Relaxed structures: Rh2PdZn3

In Rh2PdZn3, every Rh atom was replaced by Ni or Cu. Each began in the structure of Rh2PdZn3, and the atoms and the lattice relaxed within its symmetry.

Rh2PdZn3 (P4/mmm), relaxed in optPBE-vdW (VASP):
{"group": "P4/mmm", "cell": {"a": 3.05, "c": 9.125}, "sites": [["Pd", "1a", 0, 0, 0], ["Rh", "2g", 0, 0, 0.3341], ["Zn", "1d", 0.5, 0.5, 0.5], ["Zn", "2h", 0.5, 0.5, 0.1732]]}

Rh2PdZn3 (P4/mmm), relaxed in HSE06 (our DFT code):
{"group": "P4/mmm", "cell": {"a": 3.012, "c": 9.016}, "sites": [["Pd", "1a", 0, 0, 0], ["Rh", "2g", 0, 0, 0.3343], ["Zn", "1d", 0.5, 0.5, 0.5], ["Zn", "2h", 0.5, 0.5, 0.1746]]}

Ni2PdZn3 (P4/mmm), unstable to distortion according to a learned potential, relaxed in PBEsol (our DFT code):
{"group": "P4/mmm", "cell": {"a": 2.95, "c": 8.428}, "sites": [["Ni", "2g", 0, 0, 0.3422], ["Pd", "1a", 0, 0, 0], ["Zn", "1d", 0.5, 0.5, 0.5], ["Zn", "2h", 0.5, 0.5, 0.1842]]}

Ni2PdZn3 (P4/mmm), unstable to distortion according to a learned potential, relaxed in optPBE-vdW (VASP):
{"group": "P4/mmm", "cell": {"a": 3.022, "c": 8.586}, "sites": [["Ni", "2g", 0, 0, 0.3423], ["Pd", "1a", 0, 0, 0], ["Zn", "1d", 0.5, 0.5, 0.5], ["Zn", "2h", 0.5, 0.5, 0.1839]]}

Ni2PdZn3 (P4/mmm), unstable to distortion according to a learned potential, relaxed in HSE06 (our DFT code):
{"group": "P4/mmm", "cell": {"a": 2.974, "c": 8.552}, "sites": [["Ni", "2g", 0, 0, 0.3417], ["Pd", "1a", 0, 0, 0], ["Zn", "1d", 0.5, 0.5, 0.5], ["Zn", "2h", 0.5, 0.5, 0.1833]]}

Cu2PdZn3 (P4/mmm), relaxed in optPBE-vdW (VASP):
{"group": "P4/mmm", "cell": {"a": 3.042, "c": 8.926}, "sites": [["Cu", "2g", 0, 0, 0.3388], ["Pd", "1a", 0, 0, 0], ["Zn", "1d", 0.5, 0.5, 0.5], ["Zn", "2h", 0.5, 0.5, 0.1767]]}

Cu2PdZn3 (P4/mmm), relaxed in HSE06 (our DFT code):
{"group": "P4/mmm", "cell": {"a": 3.001, "c": 8.963}, "sites": [["Cu", "2g", 0, 0, 0.3366], ["Pd", "1a", 0, 0, 0], ["Zn", "1d", 0.5, 0.5, 0.5], ["Zn", "2h", 0.5, 0.5, 0.1739]]}

Ni2PdZn3 (P4/mmm), held on the lattice of Rh2PdZn3, relaxed in r2SCAN (our DFT code):
{"group": "P4/mmm", "cell": {"a": 3.002, "c": 8.975}, "sites": [["Ni", "2g", 0, 0, 0.3432], ["Pd", "1a", 0, 0, 0], ["Zn", "1d", 0.5, 0.5, 0.5], ["Zn", "2h", 0.5, 0.5, 0.1848]]}

Ni2PdZn3 (P4/mmm), held on the lattice of Rh2PdZn3, relaxed in PBEsol (our DFT code):
{"group": "P4/mmm", "cell": {"a": 2.988, "c": 8.937}, "sites": [["Ni", "2g", 0, 0, 0.3429], ["Pd", "1a", 0, 0, 0], ["Zn", "1d", 0.5, 0.5, 0.5], ["Zn", "2h", 0.5, 0.5, 0.1842]]}

Ni2PdZn3 (P4/mmm), held on the lattice of Rh2PdZn3, relaxed in optPBE-vdW (VASP):
{"group": "P4/mmm", "cell": {"a": 3.05, "c": 9.125}, "sites": [["Ni", "2g", 0, 0, 0.343], ["Pd", "1a", 0, 0, 0], ["Zn", "1d", 0.5, 0.5, 0.5], ["Zn", "2h", 0.5, 0.5, 0.184]]}

Ni2PdZn3 (P4/mmm), held on the lattice of Rh2PdZn3, relaxed in HSE06 (our DFT code):
{"group": "P4/mmm", "cell": {"a": 3.012, "c": 9.016}, "sites": [["Ni", "2g", 0, 0, 0.3422], ["Pd", "1a", 0, 0, 0], ["Zn", "1d", 0.5, 0.5, 0.5], ["Zn", "2h", 0.5, 0.5, 0.1834]]}
